Relaxed structures: MgIn

Films of MgIn with (110) faces were cut to different thicknesses. Each has the bulk's composition, and bare surfaces. Indices refer to the conventional cell of the ordered crystal (P4/mmm). On the cubic axes of the simpler crystal in which Mg and In aren't told apart, (110) is of the type {100}. The in-plane lattice was held at the bulk's, and all atoms relaxed.

MgIn (P4/mmm), relaxed in PBEsol (VASP):
{"group": "P4/mmm", "cell": {"a": 3.204, "c": 4.368}, "sites": [["In", "1d", 0.5, 0.5, 0.5], ["Mg", "1a", 0, 0, 0]]}

The (110) surface of MgIn (P4/mmm), 4.6 Å film, relaxed in PBEsol (VASP):
4
Lattice="4.3695 0 0 0 4.5306 0 0 0 15.2813" pbc="T T F"
In 2.185 0 6.51
Mg 0 2.265 6.517
Mg 0 0 8.764
In 2.185 2.265 8.772

The (110) surface of MgIn (P4/mmm), 9.1 Å film, relaxed in PBEsol (VASP):
8
Lattice="4.3695 0 0 0 4.5306 0 0 0 19.8439" pbc="T T F"
In 2.185 0 6.423
Mg 0 2.265 6.463
In 2.185 2.265 8.742
Mg 0 0 8.77
In 2.185 0 11.102
Mg 0 2.265 11.074
Mg 0 0 13.381
In 2.185 2.265 13.421

The (110) surface of MgIn (P4/mmm), 13.7 Å film, relaxed in PBEsol (VASP):
12
Lattice="4.3695 0 0 0 4.5306 0 0 0 24.4065" pbc="T T F"
In 2.185 0 6.401
Mg 0 2.265 6.438
Mg 0 0 8.738
In 2.185 2.265 8.721
Mg 0 2.265 11.034
In 2.185 0 11.066
In 2.185 2.265 13.341
Mg 0 0 13.373
In 2.185 0 15.685
Mg 0 2.265 15.669
Mg 0 0 17.969
In 2.185 2.265 18.005

The (110) surface of MgIn (P4/mmm), 18.3 Å film, relaxed in PBEsol (VASP):
16
Lattice="4.3695 0 0 0 4.5306 0 0 0 28.9691" pbc="T T F"
In 2.185 0 6.454
Mg 0 2.265 6.484
Mg 0 0 8.756
In 2.185 2.265 8.765
In 2.185 0 11.062
Mg 0 2.265 11.052
Mg 0 0 13.347
In 2.185 2.265 13.344
In 2.185 0 15.625
Mg 0 2.265 15.622
Mg 0 0 17.917
In 2.185 2.265 17.907
In 2.185 0 20.204
Mg 0 2.265 20.214
Mg 0 0 22.485
In 2.185 2.265 22.515
